Relaxed structures: CuZnAl4

Films of CuZnAl4 with (100) faces were cut to different thicknesses. Each has the bulk's composition, and bare surfaces. The in-plane lattice was held at the bulk's, and all atoms relaxed.

The (100) surface of CuZnAl4 (I422), 6.1 Å film, relaxed in PBEsol (Quantum ESPRESSO):
12
Lattice="6.1106 0 0 0 4.8632 0 0 0 17.936" pbc="T T F"
Al 5.167 1 6.709
Al 0.943 3.863 6.709
Zn 3.055 2.432 7.052
Cu 3.055 0 7.545
Al 1.074 1.271 8.439
Al 5.037 3.593 8.439
Al 4.129 1.161 9.497
Al 1.982 3.702 9.497
Cu 0 2.432 10.391
Zn 0 0 10.884
Al 2.112 1.431 11.227
Al 3.999 3.432 11.227

The (100) surface of CuZnAl4 (I422), 9.1 Å film, relaxed in PBEsol (Quantum ESPRESSO):
18
Lattice="6.1106 0 0 0 4.8632 0 0 0 20.9807" pbc="T T F"
Al 5.192 0.999 6.758
Al 0.919 3.864 6.758
Zn 3.055 2.432 7.022
Cu 3.055 0 7.542
Al 1.113 1.315 8.448
Al 4.997 3.548 8.448
Al 3.986 1.237 9.533
Al 2.125 3.627 9.533
Zn 0 0 10.49
Cu 0 2.432 10.49
Al 2.125 1.237 11.448
Al 3.986 3.627 11.448
Al 4.997 1.315 12.533
Al 1.113 3.548 12.533
Cu 3.055 0 13.439
Zn 3.055 2.432 13.959
Al 0.919 0.999 14.223
Al 5.192 3.864 14.223

The (100) surface of CuZnAl4 (I422), 12.2 Å film, relaxed in PBEsol (Quantum ESPRESSO):
24
Lattice="6.1106 0 0 0 4.8632 0 0 0 24.0254" pbc="T T F"
Al 5.179 0.999 6.659
Al 0.931 3.864 6.659
Zn 3.055 2.432 7.008
Cu 3.055 0 7.495
Al 1.07 1.296 8.401
Al 5.041 3.567 8.401
Al 4.004 1.236 9.473
Al 2.107 3.627 9.473
Zn 0 0 10.488
Cu 0 2.432 10.499
Al 2.124 1.215 11.401
Al 3.987 3.648 11.401
Al 5.179 1.217 12.624
Al 0.931 3.647 12.624
Cu 3.055 0 13.527
Zn 3.055 2.432 13.537
Al 0.949 1.196 14.552
Al 5.162 3.668 14.552
Al 4.125 1.136 15.625
Al 1.985 3.727 15.625
Cu 0 2.432 16.531
Zn 0 0 17.017
Al 2.124 1.432 17.367
Al 3.987 3.431 17.367
